Relaxed structures: Hg3ZrSe2Br6

In Hg3ZrSe2Br6, every Zr atom was replaced by Sn or Hf. Each began in the structure of Hg3ZrSe2Br6, and the atoms and the lattice relaxed within its symmetry.

Hg3ZrSe2Br6 (P21/c), relaxed in HSE06 (VASP):
{"group": "P2_1/c", "cell": {"a": 7.215, "b": 7.814, "c": 13.745, "beta": 90.27}, "sites": [["Br", "4e", 0.1993, 0.6597, 0.9386], ["Br", "4e", 0.3441, 0.0387, 0.6706], ["Br", "4e", 0.3589, 0.2123, 0.9366], ["Hg", "2a", 0, 0, 0], ["Hg", "4e", 0.0069, 0.2191, 0.256], ["Se", "4e", 0.1549, 0.5285, 0.6667], ["Zr", "2d", 0.5, 0, 0.5]]}

Hg3ZrSe2Br6 (P21/c), relaxed in PBEsol (VASP):
{"group": "P2_1/c", "cell": {"a": 6.902, "b": 7.65, "c": 13.544, "beta": 91.85}, "sites": [["Br", "4e", 0.1784, 0.6517, 0.9379], ["Br", "4e", 0.3471, 0.0494, 0.672], ["Br", "4e", 0.3627, 0.2032, 0.9329], ["Hg", "2a", 0, 0, 0], ["Hg", "4e", 0.0073, 0.2019, 0.2618], ["Se", "4e", 0.1717, 0.5398, 0.6686], ["Zr", "2d", 0.5, 0, 0.5]]}

Hg3SnSe2Br6 (C2/m), relaxed in PBEsol (VASP):
{"group": "C2/m", "cell": {"a": 13.579, "b": 7.84, "c": 7.152, "beta": 90.0}, "sites": [["Br", "4i", 0.1601, 0.5, 0.2926], ["Br", "8j", 0.08, 0.26, 0.7075], ["Hg", "2a", 0, 0, 0], ["Hg", "4e", 0.25, 0.25, 0], ["Se", "4i", 0.1667, 0, 0.1613], ["Sn", "2d", 0, 0.5, 0.5]]}

Hg3SnSe2Br6 (C2/m), relaxed in r2SCAN (VASP):
{"group": "C2/m", "cell": {"a": 13.643, "b": 7.878, "c": 7.323, "beta": 90.0}, "sites": [["Br", "4i", 0.159, 0.5, 0.2968], ["Br", "8j", 0.0796, 0.2613, 0.7029], ["Hg", "2a", 0, 0, 0], ["Hg", "4e", 0.25, 0.25, 0], ["Se", "4i", 0.1667, 0, 0.1569], ["Sn", "2d", 0, 0.5, 0.5]]}

Hg3HfSe2Br6 (P21/c), relaxed in r2SCAN (VASP):
{"group": "P2_1/c", "cell": {"a": 7.043, "b": 7.725, "c": 13.656, "beta": 91.64}, "sites": [["Br", "4e", 0.1867, 0.6512, 0.939], ["Br", "4e", 0.3508, 0.0485, 0.6702], ["Br", "4e", 0.3645, 0.2074, 0.9349], ["Hf", "2d", 0.5, 0, 0.5], ["Hg", "2a", 0, 0, 0], ["Hg", "4e", 0.0075, 0.2037, 0.2617], ["Se", "4e", 0.1646, 0.5382, 0.6682]]}
